Relaxed structures: Hf2PtS6

In Hf2PtS6, every Hf atom was replaced by Ti, Zr or Sn. Each began in the structure of Hf2PtS6, and the atoms and the lattice relaxed within its symmetry.

Hf2PtS6 (P-3m1), relaxed in rev-vdW-DF2 (VASP):
{"group": "P-3m1", "cell": {"a": 3.594, "c": 16.793}, "sites": [["Hf", "2c", 0, 0, 0.3262], ["Pt", "1a", 0, 0, 0], ["S", "2d", "1/3", "2/3", 0.0724], ["S", "2d", "1/3", "2/3", 0.4133], ["S", "2d", "1/3", "2/3", 0.761]]}

Hf2PtS6 (P-3m1), relaxed in vdW-DF3-opt1 (Quantum ESPRESSO):
{"group": "P-3m1", "cell": {"a": 3.583, "c": 16.694}, "sites": [["Hf", "2c", 0, 0, 0.3261], ["Pt", "1a", 0, 0, 0], ["S", "2d", "1/3", "2/3", 0.0726], ["S", "2d", "1/3", "2/3", 0.4134], ["S", "2d", "1/3", "2/3", 0.7614]]}

Hf2PtS6 (P-3m1), relaxed in HSE06+D3(BJ) (VASP):
{"group": "P-3m1", "cell": {"a": 3.55, "c": 16.285}, "sites": [["Hf", "2c", 0, 0, 0.3257], ["Pt", "1a", 0, 0, 0], ["S", "2d", "1/3", "2/3", 0.0731], ["S", "2d", "1/3", "2/3", 0.4148], ["S", "2d", "1/3", "2/3", 0.7636]]}

Ti2PtS6 (P-3m1), relaxed in rev-vdW-DF2 (VASP):
{"group": "P-3m1", "cell": {"a": 3.459, "c": 16.413}, "sites": [["Pt", "1a", 0, 0, 0], ["S", "2d", "1/3", "2/3", 0.0788], ["S", "2d", "1/3", "2/3", 0.415], ["S", "2d", "1/3", "2/3", 0.7553], ["Ti", "2c", 0, 0, 0.3299]]}

Ti2PtS6 (P-3m1), relaxed in vdW-DF3-opt1 (Quantum ESPRESSO):
{"group": "P-3m1", "cell": {"a": 3.447, "c": 16.256}, "sites": [["Pt", "1a", 0, 0, 0], ["S", "2d", "1/3", "2/3", 0.0794], ["S", "2d", "1/3", "2/3", 0.4154], ["S", "2d", "1/3", "2/3", 0.756], ["Ti", "2c", 0, 0, 0.3299]]}

Ti2PtS6 (P-3m1), relaxed in HSE06+D3(BJ) (VASP):
{"group": "P-3m1", "cell": {"a": 3.408, "c": 16.091}, "sites": [["Pt", "1a", 0, 0, 0], ["S", "2d", "1/3", "2/3", 0.079], ["S", "2d", "1/3", "2/3", 0.4159], ["S", "2d", "1/3", "2/3", 0.7559], ["Ti", "2c", 0, 0, 0.33]]}

Zr2PtS6 (P-3m1), relaxed in vdW-DF3-opt1 (Quantum ESPRESSO):
{"group": "P-3m1", "cell": {"a": 3.608, "c": 16.56}, "sites": [["Pt", "1a", 0, 0, 0], ["S", "2d", "1/3", "2/3", 0.0723], ["S", "2d", "1/3", "2/3", 0.4141], ["S", "2d", "1/3", "2/3", 0.764], ["Zr", "2c", 0, 0, 0.3252]]}

Zr2PtS6 (P-3m1), relaxed in HSE06+D3(BJ) (VASP):
{"group": "P-3m1", "cell": {"a": 3.575, "c": 16.184}, "sites": [["Pt", "1a", 0, 0, 0], ["S", "2d", "1/3", "2/3", 0.0727], ["S", "2d", "1/3", "2/3", 0.4156], ["S", "2d", "1/3", "2/3", 0.7656], ["Zr", "2c", 0, 0, 0.3251]]}

Sn2PtS6 (P-3m1), relaxed in r2SCAN+D3(BJ) (VASP) (doubtful: two programs disagree under rev-vdW-DF2):
{"group": "P-3m1", "cell": {"a": 3.617, "c": 17.057}, "sites": [["Pt", "1a", 0, 0, 0], ["S", "2d", "1/3", "2/3", 0.0697], ["S", "2d", "1/3", "2/3", 0.411], ["S", "2d", "1/3", "2/3", 0.7621], ["Sn", "2c", 0, 0, 0.3245]]}

Sn2PtS6 (P-3m1), relaxed in vdW-DF3-opt1 (Quantum ESPRESSO):
{"group": "P-3m1", "cell": {"a": 3.638, "c": 16.498}, "sites": [["Pt", "1a", 0, 0, 0], ["S", "2d", "1/3", "2/3", 0.0716], ["S", "2d", "1/3", "2/3", 0.4129], ["S", "2d", "1/3", "2/3", 0.7682], ["Sn", "2c", 0, 0, 0.3224]]}

Sn2PtS6 (P-3m1), relaxed in HSE06+D3(BJ) (VASP):
{"group": "P-3m1", "cell": {"a": 3.582, "c": 16.338}, "sites": [["Pt", "1a", 0, 0, 0], ["S", "2d", "1/3", "2/3", 0.0718], ["S", "2d", "1/3", "2/3", 0.413], ["S", "2d", "1/3", "2/3", 0.7663], ["Sn", "2c", 0, 0, 0.3233]]}

Ti2PtS6 (P-3m1), held on the lattice of Hf2PtS6, relaxed in r2SCAN+D3(BJ) (VASP):
{"group": "P-3m1", "cell": {"a": 3.59, "c": 16.947}, "sites": [["Pt", "1a", 0, 0, 0], ["S", "2d", "1/3", "2/3", 0.0714], ["S", "2d", "1/3", "2/3", 0.4077], ["S", "2d", "1/3", "2/3", 0.7499], ["Ti", "2c", 0, 0, 0.3289]]}

Ti2PtS6 (P-3m1), held on the lattice of Hf2PtS6, relaxed in rev-vdW-DF2 (VASP):
{"group": "P-3m1", "cell": {"a": 3.595, "c": 16.791}, "sites": [["Pt", "1a", 0, 0, 0], ["S", "2d", "1/3", "2/3", 0.0729], ["S", "2d", "1/3", "2/3", 0.4083], ["S", "2d", "1/3", "2/3", 0.752], ["Ti", "2c", 0, 0, 0.3283]]}

Ti2PtS6 (P-3m1), held on the lattice of Hf2PtS6, relaxed in vdW-DF3-opt1 (Quantum ESPRESSO):
{"group": "P-3m1", "cell": {"a": 3.584, "c": 16.692}, "sites": [["Pt", "1a", 0, 0, 0], ["S", "2d", "1/3", "2/3", 0.073], ["S", "2d", "1/3", "2/3", 0.4085], ["S", "2d", "1/3", "2/3", 0.752], ["Ti", "2c", 0, 0, 0.3283]]}

Ti2PtS6 (P-3m1), held on the lattice of Hf2PtS6, relaxed in HSE06+D3(BJ) (VASP):
{"group": "P-3m1", "cell": {"a": 3.55, "c": 16.294}, "sites": [["Pt", "1a", 0, 0, 0], ["S", "2d", "1/3", "2/3", 0.0736], ["S", "2d", "1/3", "2/3", 0.4102], ["S", "2d", "1/3", "2/3", 0.7534], ["Ti", "2c", 0, 0, 0.3284]]}
